Relaxed structures: PtPdSi2

The amount of Ge in PtPdSi2 was varied, by putting it in place of one Si atom (next to 2 Pd, 4 Pt and 2 Si) in cells of 32, 16 and 8 atoms. In each cell the atoms and the lattice relaxed.

PtPdSi2 (Pmc21), relaxed in SCAN (VASP):
{"group": "Pmc2_1", "cell": {"a": 3.546, "b": 5.951, "c": 5.543}, "sites": [["Pd", "2a", 0, 0.0521, 0.498], ["Pt", "2b", 0.5, 0.439, 0.4991], ["Si", "2a", 0, 0.3345, 0.1821], ["Si", "2b", 0.5, 0.1719, 0.8208]]}

Ge substituting for Si (next to 2 Pd, 4 Pt and 2 Si) in PtPdSi2 (Pmc21), 6.25% Ge, relaxed in r2SCAN (VASP):
32
Lattice="0 6.046 5.6009 0 -6.041 5.5956 7.1112 0.0025 5.5982" pbc="T T T"
Pd 0 0.326 2.801
Si 0 -1.984 3.796
Ge 0 4.042 3.803
Si 1.784 1.056 4.597
Pt 1.767 -2.647 5.592
Pd 0 -0.309 5.583
Pd 3.553 -0.316 5.591
Pt 1.821 3.381 5.628
Pd 0 5.757 5.627
Si 3.544 -4.057 6.597
Si 0 -4.04 6.609
Si 0 2.016 6.587
Si 3.567 1.987 6.6
Si 1.775 -1.044 7.385
Si 5.325 -1.043 7.412
Si 1.787 5.001 7.415
Pd 3.581 -5.732 8.39
Pt 1.838 -3.421 8.367
Pt 5.344 -3.38 8.412
Pd 3.53 0.311 8.393
Pd 0 0.357 8.364
Pt 5.274 2.622 8.37
Pt 1.767 2.663 8.415
Si 3.556 -1.994 9.397
Si 3.555 4.05 9.4
Si 5.341 -4.99 10.202
Si 1.771 1.053 10.205
Si 5.327 1.059 10.195
Pt 5.344 -2.645 11.19
Pd 3.558 -0.313 11.189
Pt 5.29 3.384 11.227
Si 5.336 -1.042 12.983

Ge substituting for Si (next to 2 Pd, 4 Pt and 2 Si) in PtPdSi2 (Pmc21), 6.25% Ge, relaxed in PBEsol (VASP):
32
Lattice="0 5.9989 5.565 0 -5.9946 5.5603 7.1004 0.0021 5.5627" pbc="T T T"
Pd 0 0.34 2.803
Si 0 -1.975 3.769
Ge 0 4.006 3.771
Si 1.781 1.028 4.568
Pt 1.767 -2.621 5.541
Pd 0 -0.323 5.569
Pd 3.548 -0.33 5.575
Pt 1.816 3.364 5.576
Pd 0 5.691 5.61
Si 0 2.006 6.543
Si 0 -4.004 6.564
Si 3.542 -4.022 6.551
Si 3.558 1.975 6.553
Si 1.773 -1.017 7.337
Si 5.318 -1.014 7.364
Si 1.783 4.982 7.366
Pt 1.832 -3.402 8.3
Pt 5.332 -3.362 8.342
Pd 0 0.371 8.332
Pt 1.768 2.635 8.344
Pt 5.268 2.595 8.303
Pd 3.575 -5.672 8.357
Pd 3.525 0.325 8.36
Si 3.549 -1.983 9.334
Si 3.551 4.014 9.337
Si 5.334 -4.972 10.136
Si 1.767 1.024 10.139
Si 5.319 1.03 10.131
Pt 5.334 -2.619 11.104
Pd 3.552 -0.328 11.138
Pt 5.284 3.366 11.139
Si 5.327 -1.014 12.9

Ge substituting for Si (next to 2 Pd, 4 Pt and 2 Si) in PtPdSi2 (Pmc21), 12.5% Ge, relaxed in r2SCAN (VASP):
16
Lattice="-3.5538 -0.0029 -5.6185 3.5538 -0.0029 -5.6185 3.5538 -6.0644 -0.0031" pbc="T T T"
Pd 3.554 -5.75 -8.427
Pt 1.72 -3.435 -8.442
Si 0 -2 -7.421
Ge 3.554 -2.012 -7.419
Si 1.767 -5.009 -6.628
Si 5.341 -5.009 -6.628
Pt -1.73 -2.676 -5.597
Pt 1.73 -2.676 -5.597
Pd 0 -0.308 -5.639
Pd 3.554 -0.289 -5.594
Si 0 -4.072 -4.581
Si 3.554 -4.055 -4.633
Si -1.785 -1.052 -3.82
Si 1.785 -1.052 -3.82
Pd 3.554 -5.735 -2.851
Pt 1.833 -3.432 -2.824

Ge substituting for Si (next to 2 Pd, 4 Pt and 2 Si) in PtPdSi2 (Pmc21), 12.5% Ge, relaxed in PBEsol (VASP):
16
Lattice="-3.5462 -0.0023 -5.5848 3.5462 -0.0023 -5.5848 3.5462 -6.018 -0.0025" pbc="T T T"
Pd 3.546 -5.687 -8.354
Pt 1.717 -3.413 -8.406
Si 0 -1.985 -7.38
Ge 3.546 -2.001 -7.381
Si 1.76 -4.989 -6.588
Si 5.332 -4.989 -6.588
Pt -1.726 -2.647 -5.578
Pt 1.726 -2.647 -5.578
Pd 0 -0.32 -5.583
Pd 3.546 -0.308 -5.542
Si 0 -4.038 -4.556
Si 3.546 -4.02 -4.613
Si -1.781 -1.024 -3.797
Si 1.781 -1.024 -3.797
Pd 3.546 -5.675 -2.813
Pt 1.829 -3.411 -2.821

Ge substituting for Si (next to 2 Pd, 4 Pt and 2 Si) in PtPdSi2 (Pmc21), 25% Ge, relaxed in r2SCAN (VASP):
8
Lattice="-3.5617 0 0 0 -0.0048 -5.6431 0 -6.0939 -0.0052" pbc="T T T"
Pt -1.781 -2.704 -5.6
Pd 0 -0.281 -5.633
Si 0 -4.083 -4.621
Si -1.781 -1.052 -3.849
Pd 0 -5.762 -2.853
Pt -1.781 -3.48 -2.851
Ge 0 -2.014 -1.809
Si -1.781 -5.024 -1.02

Ge substituting for Si (next to 2 Pd, 4 Pt and 2 Si) in PtPdSi2 (Pmc21), 25% Ge, relaxed in PBEsol (VASP):
8
Lattice="-3.5518 0 0 0 -0.0039 -5.6098 0 -6.0481 -0.0042" pbc="T T T"
Pt -1.776 -2.675 -5.582
Pd 0 -0.298 -5.579
Si 0 -4.05 -4.6
Si -1.776 -1.024 -3.826
Pd 0 -5.701 -2.813
Pt -1.776 -3.457 -2.849
Ge 0 -2.001 -1.804
Si -1.776 -5.006 -1.014

Ge substituting for Si (next to 2 Pd, 4 Pt and 2 Si) in PtPdSi2 (Pmc21), 25% Ge, relaxed in SCAN (VASP):
8
Lattice="-3.554 0 0 0 -0.007 -5.6127 0 -6.0051 -0.0076" pbc="T T T"
Pt -1.777 -2.667 -5.575
Pd 0 -0.262 -5.602
Si 0 -4.004 -4.58
Si -1.777 -1.034 -3.834
Pd 0 -5.688 -2.844
Pt -1.777 -3.432 -2.848
Ge 0 -2.01 -1.784
Si -1.777 -4.957 -1.025
